Hexagonal Cr3SnGe2 from first principles

Cr3SnGe2 was derived from Mn3SnGe2 (P6/mmm) by replacing Mn by Cr.

How was it computed?
The geometry is from r2SCAN (our DFT code, 500 eV cutoff) under symmetry constraints. Values from the hybrid HSE12s (our DFT code) and PBEsol (our DFT code) follow a separate relaxation.

Computing times, on virtual CPUs of a shared AMD EPYC server
Method | k-points | One run
r2SCAN (our DFT code) | 8×8×10 | 33 s on 1 CPU
r2SCAN (GPAW) | 8×8×10 | not given
PBEsol (our DFT code) | 8×8×10 | 31 s on 1 CPU
TM (VASP) | 8×8×10 | not given
rSCAN (GPAW) | 8×8×10 | not given
HSE12s (our DFT code) | 7×7×8 | 57 s on 4 CPUs
PBEsol+DMFT (w2dynamics) | 14×12×12 | not given
One run is the wall time to compute the 6-atom cell from scratch, at fixed geometry with those k-points, plus any analysis of its bands, orbitals and charges, which differs between methods. DMFT's k-points and times are for primitive cells, which can have fewer atoms, and one run covers its bands and all the iterations of its loop.

The properties listed below are for a state with no moment on Cr. HSE12s tends to make a metal's bands too wide and its moments too large, so a GGA is often nearer to measurement. HSE12s is a refit of the screened hybrid HSE06, with more exact exchange of half the range. The density of states is a broadened average over interpolated bands, and can be 20% or more from the value at the Fermi level itself.

Where are the atoms?
The crystal is hexagonal (P6/mmm). Its primitive cell in fractional coordinates:
a, b, c = 5.189, 5.189, 4.072 Å; α, β, γ = 90°, 90°, 120°
Cr 0.5 0 0
Cr 0.5 0.5 0
Cr 0 0.5 0
Ge 0.3333 0.6667 0.5
Ge 0.6667 0.3333 0.5
Sn 0 0 0

What does the calculation predict?
Property | r2SCAN | HSE12s | PBEsol
Formation energy (eV/atom) | 0.245 | n/a | 0.047
Volume per atom (Å³) | 15.82 | 15.57 | 15.56
Bulk modulus (GPa) | n/a | n/a | 162
Density of states at E_F (states/eV per atom) | 0.81 | 0.42 | 0.90
Shear modulus (GPa) | n/a | n/a | 93
Debye temperature from elasticity (K) | n/a | n/a | 467

It has no band gap in r2SCAN, and the states at the Fermi level are mainly Cr d. It has none in HSE12s either. The machine-learned potential SevenNet-l3i5 disagrees on the shear modulus, giving 58 GPa. The hybrid HSE06 in our DFT code has no result, as it relaxes the parent to another structure. Dynamical mean-field theory (PBEsol+DMFT in w2dynamics; U = 4.5 eV and J = 0.7 eV on Cr d) describes the paramagnet at 600 K. Such results depend on U and J. The paramagnet is a Fermi liquid. It has a mass enhancement of 1.5 and no large unscreened d moment.

What is known of its stability?
At 0 K, r2SCAN finds no imaginary vibration at the zone centre, though the machine-learned potential SevenNet-l3i5 finds it unstable, with imaginary vibration in a supercell of 48 atoms (down to 76i cm⁻¹). In r2SCAN it is unstable against its elements.